Relaxed structures: In2GaAlO6

A uniaxial stress strained In2GaAlO6 along [010]. Positive strain is tensile. Indices refer to the conventional cell of the ordered crystal (Cm). The atoms and the rest of the lattice relaxed, so that the only stress is the imposed one.

In2GaAlO6 (Cm), -0.8% uniaxial strain along [010], relaxed in PBE (VASP):
{"group": "Cm", "cell": {"a": 12.678, "b": 3.212, "c": 6.028, "beta": 98.05}, "sites": [["Al", "2a", 0.405, 0.5, 0.1897], ["Ga", "2a", 0.3447, 0, 0.6763], ["In", "2a", 0.0721, 0, 0.8379], ["In", "2a", 0.1539, 0.5, 0.3576], ["O", "2a", 0.1696, 0, 0.132], ["O", "2a", 0.187, 0, 0.6068], ["O", "2a", 0.3342, 0.5, 0.4293], ["O", "2a", 0.3574, 0.5, 0.8902], ["O", "2a", 0.478, 0, 0.2069], ["O", "2a", 0.4982, 0, 0.6732]]}

In2GaAlO6 (Cm), +0.8% uniaxial strain along [010], relaxed in PBE (VASP):
{"group": "Cm", "cell": {"a": 12.569, "b": 3.264, "c": 6.03, "beta": 98.24}, "sites": [["Al", "2a", 0.0947, 0, 0.8103], ["Ga", "2a", 0.155, 0.5, 0.3245], ["In", "2a", 0.3466, 0, 0.6424], ["In", "2a", 0.4288, 0.5, 0.1629], ["O", "2a", 0.0007, 0.5, 0.3264], ["O", "2a", 0.0232, 0.5, 0.792], ["O", "2a", 0.1405, 0, 0.1109], ["O", "2a", 0.1657, 0, 0.5708], ["O", "2a", 0.3129, 0.5, 0.3941], ["O", "2a", 0.3319, 0.5, 0.8658]]}

In2GaAlO6 (Cm), +1.6% uniaxial strain along [010], relaxed in PBE (VASP):
{"group": "Cm", "cell": {"a": 12.513, "b": 3.29, "c": 6.031, "beta": 98.31}, "sites": [["Al", "2a", 0.0946, 0, 0.8104], ["Ga", "2a", 0.1548, 0.5, 0.325], ["In", "2a", 0.3469, 0, 0.6422], ["In", "2a", 0.4293, 0.5, 0.1631], ["O", "2a", 0, 0.5, 0.3262], ["O", "2a", 0.0238, 0.5, 0.7917], ["O", "2a", 0.1394, 0, 0.1116], ["O", "2a", 0.1656, 0, 0.5709], ["O", "2a", 0.3129, 0.5, 0.3943], ["O", "2a", 0.3327, 0.5, 0.8647]]}

In2GaAlO6 (Cm), +1.6% uniaxial strain along [010], other dimensions held, relaxed in PBE (VASP):
{"group": "Cm", "cell": {"a": 12.624, "b": 3.29, "c": 6.03, "beta": 98.16}, "sites": [["Al", "2a", 0.0935, 0, 0.8092], ["Ga", "2a", 0.1551, 0.5, 0.3233], ["In", "2a", 0.3457, 0, 0.6441], ["In", "2a", 0.4293, 0.5, 0.1652], ["O", "2a", 0.0011, 0.5, 0.3247], ["O", "2a", 0.0232, 0.5, 0.7906], ["O", "2a", 0.14, 0, 0.1102], ["O", "2a", 0.1657, 0, 0.5712], ["O", "2a", 0.3127, 0.5, 0.395], ["O", "2a", 0.3338, 0.5, 0.8666]]}
